Relaxed structures: Cs2CuAuCl2Br4

Films of Cs2CuAuCl2Br4 with (100) faces were cut to different thicknesses. Each has the bulk's composition, and bare surfaces. Indices refer to the conventional cell of the ordered crystal (I4/mmm). The in-plane lattice was held at the bulk's, and all atoms relaxed.

Cs2CuAuCl2Br4 (I4/mmm), relaxed in HSE06:
{"group": "I4/mmm", "cell": {"a": 7.756, "c": 11.241}, "sites": [["Au", "2b", 0, 0, 0.5], ["Br", "8h", 0.2241, 0.2241, 0.5], ["Cl", "4e", 0, 0, 0.1904], ["Cs", "4d", 0, 0.5, 0.25], ["Cu", "2a", 0, 0, 0]]}

Cs2CuAuCl2Br4 (I4/mmm), relaxed in r2SCAN+D3(BJ)+SOC:
{"group": "I4/mmm", "cell": {"a": 7.507, "c": 10.843}, "sites": [["Au", "2b", 0, 0, 0.5], ["Br", "8h", 0.2345, 0.2345, 0.5], ["Cl", "4e", 0, 0, 0.1992], ["Cs", "4d", 0, 0.5, 0.25], ["Cu", "2a", 0, 0, 0]]}

The (100) surface of Cs2CuAuCl2Br4 (I4/mmm), 3.7 Å film, relaxed in HSE06:
10
Lattice="11.2294 0 0 0 7.7725 0 0 0 16.5093" pbc="T T F"
Br 0 2.158 6.525
Br 0 5.614 6.525
Cs 2.495 0 8.255
Cs 8.734 0 8.255
Au 0 3.886 8.255
Cl 3.514 3.886 8.255
Cu 5.615 3.886 8.255
Cl 7.716 3.886 8.255
Br 0 2.158 9.985
Br 0 5.614 9.985

The (100) surface of Cs2CuAuCl2Br4 (I4/mmm), 3.7 Å film, relaxed in PBEsol:
10
Lattice="10.8376 0 0 0 7.4574 0 0 0 16.5093" pbc="T T F"
Br 0 2.006 6.524
Br 0 5.452 6.524
Cs 2.473 0 8.255
Cs 8.365 0 8.255
Au 0 3.729 8.255
Cl 3.349 3.729 8.255
Cu 5.419 3.729 8.255
Cl 7.489 3.729 8.255
Br 0 2.006 9.985
Br 0 5.452 9.985

The (100) surface of Cs2CuAuCl2Br4 (I4/mmm), 3.7 Å film, relaxed in r2SCAN:
10
Lattice="11.0003 0 0 0 7.5825 0 0 0 16.5093" pbc="T T F"
Br 0 2.058 6.514
Br 0 5.525 6.514
Cs 2.529 0 8.255
Cs 8.472 0 8.255
Au 0 3.791 8.255
Cl 3.416 3.791 8.255
Cu 5.5 3.791 8.255
Cl 7.585 3.791 8.255
Br 0 2.058 9.996
Br 0 5.525 9.996

The (100) surface of Cs2CuAuCl2Br4 (I4/mmm), 3.7 Å film, relaxed in r2SCAN+D3(BJ)+SOC:
10
Lattice="10.8423 0 0 0 7.5073 0 0 0 16.5093" pbc="T T F"
Br 0 2.024 6.513
Br 0 5.483 6.513
Cs 2.529 0 8.255
Cs 8.314 0 8.255
Au 0 3.754 8.255
Cl 3.34 3.754 8.255
Cu 5.421 3.754 8.255
Cl 7.502 3.754 8.255
Br 0 2.024 9.997
Br 0 5.483 9.997

The (100) surface of Cs2CuAuCl2Br4 (I4/mmm), 7.5 Å film, relaxed in HSE06:
20
Lattice="11.2294 0 0 0 7.7725 0 0 0 20.238" pbc="T T F"
Br 0 2.121 6.419
Br 0 5.651 6.419
Au 0 3.886 8.114
Cl 3.496 3.886 8.27
Cl 7.734 3.886 8.27
Cs 2.627 0 8.368
Cs 8.603 0 8.368
Cu 5.615 3.886 8.37
Br 0 2.182 9.892
Br 0 5.59 9.892
Br 5.615 1.704 10.346
Br 5.615 6.069 10.346
Cu 0 0 11.868
Cs 2.988 3.886 11.87
Cs 8.241 3.886 11.87
Cl 2.119 0 11.968
Cl 9.111 0 11.968
Au 5.615 0 12.124
Br 5.615 1.765 13.819
Br 5.615 6.007 13.819

The (100) surface of Cs2CuAuCl2Br4 (I4/mmm), 7.5 Å film, relaxed in PBEsol:
20
Lattice="10.8376 0 0 0 7.4574 0 0 0 20.238" pbc="T T F"
Br 0 1.94 6.509
Br 0 5.517 6.509
Au 0 3.729 8.198
Cl 3.325 3.729 8.26
Cl 7.513 3.729 8.26
Cs 2.548 0 8.369
Cs 8.29 0 8.369
Cu 5.419 3.729 8.542
Br 0 2.024 10.012
Br 0 5.434 10.012
Br 5.419 1.705 10.226
Br 5.419 5.752 10.226
Cu 0 0 11.696
Cs 2.871 3.729 11.869
Cs 7.967 3.729 11.869
Cl 2.094 0 11.978
Au 5.419 0 12.04
Cl 8.744 0 11.978
Br 5.419 1.789 13.729
Br 5.419 5.669 13.729

The (100) surface of Cs2CuAuCl2Br4 (I4/mmm), 7.5 Å film, relaxed in r2SCAN:
20
Lattice="11.0003 0 0 0 7.5825 0 0 0 20.238" pbc="T T F"
Br 0 1.998 6.462
Br 0 5.584 6.462
Au 0 3.791 8.168
Cl 3.392 3.791 8.247
Cl 7.608 3.791 8.247
Cs 2.608 0 8.323
Cs 8.392 0 8.323
Cu 5.5 3.791 8.544
Br 0 2.066 9.988
Br 0 5.517 9.988
Br 5.5 1.726 10.25
Br 5.5 5.857 10.25
Cu 0 0 11.694
Cs 2.892 3.791 11.915
Cs 8.108 3.791 11.915
Cl 2.108 0 11.991
Cl 8.892 0 11.991
Au 5.5 0 12.07
Br 5.5 1.793 13.776
Br 5.5 5.79 13.776

The (100) surface of Cs2CuAuCl2Br4 (I4/mmm), 7.5 Å film, relaxed in r2SCAN+D3(BJ)+SOC:
20
Lattice="10.8423 0 0 0 7.5073 0 0 0 20.238" pbc="T T F"
Br 0 1.965 6.452
Br 0 5.543 6.452
Au 0 3.754 8.155
Cl 3.316 3.754 8.237
Cl 7.526 3.754 8.237
Cs 2.601 0 8.312
Cs 8.241 0 8.312
Cu 5.421 3.754 8.535
Br 0 2.034 9.975
Br 0 5.473 9.975
Br 5.421 1.719 10.263
Br 5.421 5.788 10.263
Cu 0 0 11.703
Cs 2.82 3.754 11.926
Cs 8.022 3.754 11.926
Cl 2.105 0 12.001
Cl 8.737 0 12.001
Au 5.421 0 12.083
Br 5.421 1.789 13.786
Br 5.421 5.718 13.786

The (100) surface of Cs2CuAuCl2Br4 (I4/mmm), 11.2 Å film, relaxed in HSE06:
30
Lattice="11.2294 0 0 0 7.7725 0 0 0 23.9668" pbc="T T F"
Br 0 2.133 6.347
Br 0 5.64 6.347
Au 0 3.886 8.044
Cl 3.492 3.886 8.177
Cl 7.737 3.886 8.177
Cs 2.658 0 8.301
Cs 8.571 0 8.301
Cu 5.615 3.886 8.306
Br 0 2.174 9.809
Br 0 5.598 9.809
Br 5.615 1.738 10.23
Br 5.615 6.035 10.23
Cu 0 0 11.983
Cl 2.137 0 11.983
Au 5.615 0 11.983
Cl 9.092 0 11.983
Cs 2.844 3.886 11.983
Cs 8.385 3.886 11.983
Br 5.615 1.738 13.736
Br 5.615 6.035 13.736
Br 0 2.174 14.157
Br 0 5.598 14.157
Cs 2.658 0 15.666
Cs 8.571 0 15.666
Cu 5.615 3.886 15.661
Cl 3.492 3.886 15.79
Cl 7.737 3.886 15.79
Au 0 3.886 15.923
Br 0 2.133 17.619
Br 0 5.64 17.619

The (100) surface of Cs2CuAuCl2Br4 (I4/mmm), 11.2 Å film, relaxed in PBEsol:
30
Lattice="10.8376 0 0 0 7.4574 0 0 0 23.9668" pbc="T T F"
Br 0 1.962 6.534
Br 0 5.496 6.534
Au 0 3.729 8.228
Cl 3.321 3.729 8.177
Cl 7.516 3.729 8.177
Cs 2.588 0 8.371
Cs 8.249 0 8.371
Cu 5.419 3.729 8.494
Br 0 2.013 10.012
Br 0 5.444 10.012
Br 5.419 1.754 10.198
Br 5.419 5.704 10.198
Cu 0 0 11.983
Cl 2.136 0 11.983
Au 5.419 0 11.983
Cl 8.702 0 11.983
Cs 2.757 3.729 11.983
Cs 8.081 3.729 11.983
Br 5.419 1.754 13.769
Br 5.419 5.704 13.769
Br 0 2.013 13.955
Br 0 5.444 13.955
Cu 5.419 3.729 15.473
Cs 2.588 0 15.596
Cs 8.249 0 15.596
Au 0 3.729 15.739
Cl 3.321 3.729 15.79
Cl 7.516 3.729 15.79
Br 0 1.962 17.433
Br 0 5.496 17.433

The (100) surface of Cs2CuAuCl2Br4 (I4/mmm), 11.2 Å film, relaxed in r2SCAN:
30
Lattice="11.0003 0 0 0 7.5825 0 0 0 23.9668" pbc="T T F"
Br 0 2.021 6.445
Br 0 5.562 6.445
Cl 3.387 3.791 8.143
Cl 7.613 3.791 8.143
Au 0 3.791 8.154
Cs 2.642 0 8.304
Cs 8.358 0 8.304
Cu 5.5 3.791 8.478
Br 0 2.062 9.945
Br 0 5.521 9.945
Br 5.5 1.772 10.189
Br 5.5 5.81 10.189
Cu 0 0 11.983
Cl 2.148 0 11.983
Au 5.5 0 11.983
Cl 8.852 0 11.983
Cs 2.781 3.791 11.983
Cs 8.219 3.791 11.983
Br 5.5 1.772 13.778
Br 5.5 5.81 13.778
Br 0 2.062 14.022
Br 0 5.521 14.022
Cu 5.5 3.791 15.489
Cs 2.642 0 15.662
Cs 8.358 0 15.662
Au 0 3.791 15.813
Cl 3.387 3.791 15.824
Cl 7.613 3.791 15.824
Br 0 2.021 17.522
Br 0 5.562 17.522

The (100) surface of Cs2CuAuCl2Br4 (I4/mmm), 11.2 Å film, relaxed in r2SCAN+D3(BJ)+SOC:
30
Lattice="10.8423 0 0 0 7.5073 0 0 0 23.9668" pbc="T T F"
Br 0 1.986 6.462
Br 0 5.521 6.462
Cl 3.311 3.754 8.133
Cl 7.531 3.754 8.133
Au 0 3.754 8.17
Cs 2.624 0 8.308
Cs 8.218 0 8.308
Cu 5.421 3.754 8.463
Br 0 2.03 9.962
Br 0 5.478 9.962
Br 5.421 1.767 10.195
Br 5.421 5.74 10.195
Cu 0 0 11.983
Cl 2.15 0 11.983
Au 5.421 0 11.983
Cl 8.692 0 11.983
Cs 2.73 3.754 11.983
Cs 8.112 3.754 11.983
Br 5.421 1.767 13.772
Br 5.421 5.74 13.772
Br 0 2.03 14.005
Br 0 5.478 14.005
Cu 5.421 3.754 15.504
Cs 2.624 0 15.659
Cs 8.218 0 15.659
Au 0 3.754 15.797
Cl 3.311 3.754 15.833
Cl 7.531 3.754 15.833
Br 0 1.986 17.504
Br 0 5.521 17.504

The (100) surface of Cs2CuAuCl2Br4 (I4/mmm), 14.9 Å film, relaxed in HSE06:
40
Lattice="11.2294 0 0 0 7.7725 0 0 0 27.6956" pbc="T T F"
Br 0 2.131 6.242
Br 0 5.642 6.242
Au 0 3.886 7.938
Cl 3.494 3.886 8.13
Cl 7.735 3.886 8.13
Cs 2.646 0 8.221
Cs 8.583 0 8.221
Cu 5.615 3.886 8.261
Br 0 2.176 9.704
Br 0 5.596 9.704
Br 5.615 1.728 10.166
Br 5.615 6.044 10.166
Cu 0 0 11.893
Cl 2.14 0 11.854
Au 5.615 0 11.919
Cl 9.089 0 11.854
Cs 2.81 3.886 11.891
Cs 8.419 3.886 11.891
Br 5.615 1.749 13.657
Br 5.615 6.023 13.657
Br 0 2.137 14.038
Br 0 5.635 14.038
Cs 2.805 0 15.805
Cs 8.425 0 15.805
Au 0 3.886 15.777
Cl 3.475 3.886 15.841
Cu 5.615 3.886 15.803
Cl 7.755 3.886 15.841
Br 0 2.158 17.53
Br 0 5.614 17.53
Br 5.615 1.71 17.992
Br 5.615 6.063 17.992
Cu 0 0 19.434
Cs 2.969 3.886 19.474
Cs 8.261 3.886 19.474
Cl 2.12 0 19.565
Cl 9.109 0 19.565
Au 5.615 0 19.758
Br 5.615 1.756 21.453
Br 5.615 6.017 21.453

The (100) surface of Cs2CuAuCl2Br4 (I4/mmm), 14.9 Å film, relaxed in PBEsol:
40
Lattice="10.8376 0 0 0 7.4574 0 0 0 27.6956" pbc="T T F"
Br 0 1.959 6.501
Br 0 5.499 6.501
Au 0 3.729 8.195
Cl 3.326 3.729 8.218
Cl 7.511 3.729 8.218
Cs 2.567 0 8.359
Cs 8.271 0 8.359
Cu 5.419 3.729 8.533
Br 0 2.013 9.981
Br 0 5.444 9.981
Br 5.419 1.741 10.218
Br 5.419 5.717 10.218
Cl 2.143 0 11.922
Cl 8.694 0 11.922
Cu 0 0 11.959
Au 5.419 0 12
Cs 2.712 3.729 11.988
Cs 8.126 3.729 11.988
Br 5.419 1.77 13.756
Br 5.419 5.687 13.756
Br 0 1.958 13.94
Br 0 5.499 13.94
Cs 2.707 0 15.708
Cs 8.13 0 15.708
Au 0 3.729 15.695
Cu 5.419 3.729 15.736
Cl 3.275 3.729 15.774
Cl 7.562 3.729 15.774
Br 0 1.988 17.477
Br 0 5.469 17.477
Br 5.419 1.716 17.714
Br 5.419 5.742 17.714
Cu 0 0 19.163
Cs 2.852 3.729 19.336
Cs 7.986 3.729 19.336
Cl 2.093 0 19.477
Au 5.419 0 19.5
Cl 8.745 0 19.477
Br 5.419 1.77 21.195
Br 5.419 5.687 21.195

The (100) surface of Cs2CuAuCl2Br4 (I4/mmm), 14.9 Å film, relaxed in r2SCAN:
40
Lattice="11.0003 0 0 0 7.5825 0 0 0 27.6956" pbc="T T F"
Br 0 2.018 6.388
Br 0 5.564 6.388
Au 0 3.791 8.098
Cl 3.393 3.791 8.145
Cl 7.607 3.791 8.145
Cs 2.62 0 8.266
Cs 8.38 0 8.266
Cu 5.5 3.791 8.476
Br 0 2.063 9.89
Br 0 5.52 9.89
Br 5.5 1.759 10.169
Br 5.5 5.824 10.169
Cu 0 0 11.944
Cl 2.156 0 11.9
Cl 8.844 0 11.9
Au 5.5 0 11.96
Cs 2.745 3.791 11.965
Cs 8.255 3.791 11.965
Br 5.5 1.782 13.727
Br 5.5 5.8 13.727
Br 0 2.009 13.969
Br 0 5.573 13.969
Cs 2.755 0 15.73
Cs 8.245 0 15.73
Au 0 3.791 15.736
Cl 3.344 3.791 15.796
Cu 5.5 3.791 15.752
Cl 7.656 3.791 15.796
Br 0 2.033 17.527
Br 0 5.55 17.527
Br 5.5 1.729 17.805
Br 5.5 5.854 17.805
Cu 0 0 19.219
Cs 2.88 3.791 19.43
Cs 8.12 3.791 19.43
Cl 2.107 0 19.55
Au 5.5 0 19.598
Cl 8.893 0 19.55
Br 5.5 1.773 21.308
Br 5.5 5.809 21.308

The (100) surface of Cs2CuAuCl2Br4 (I4/mmm), 14.9 Å film, relaxed in r2SCAN+D3(BJ)+SOC:
40
Lattice="10.8423 0 0 0 7.5073 0 0 0 27.6956" pbc="T T F"
Br 0 1.983 6.424
Br 0 5.524 6.424
Au 0 3.754 8.133
Cl 3.317 3.754 8.15
Cl 7.526 3.754 8.15
Cs 2.607 0 8.287
Cs 8.235 0 8.287
Cu 5.421 3.754 8.478
Br 0 2.031 9.925
Br 0 5.476 9.925
Br 5.421 1.754 10.195
Br 5.421 5.753 10.195
Cl 2.159 0 11.914
Cl 8.683 0 11.914
Cu 0 0 11.954
Au 5.421 0 11.98
Cs 2.703 3.754 11.981
Cs 8.139 3.754 11.981
Br 5.421 1.776 13.742
Br 5.421 5.731 13.742
Br 0 1.977 13.954
Br 0 5.53 13.954
Cs 2.718 0 15.715
Cs 8.124 0 15.715
Au 0 3.754 15.716
Cu 5.421 3.754 15.742
Cl 3.262 3.754 15.781
Cl 7.58 3.754 15.781
Br 0 1.999 17.501
Br 0 5.508 17.501
Br 5.421 1.723 17.77
Br 5.421 5.785 17.77
Cu 0 0 19.218
Cs 2.814 3.754 19.409
Cs 8.028 3.754 19.409
Cl 2.104 0 19.546
Cl 8.738 0 19.546
Au 5.421 0 19.563
Br 5.421 1.77 21.272
Br 5.421 5.737 21.272
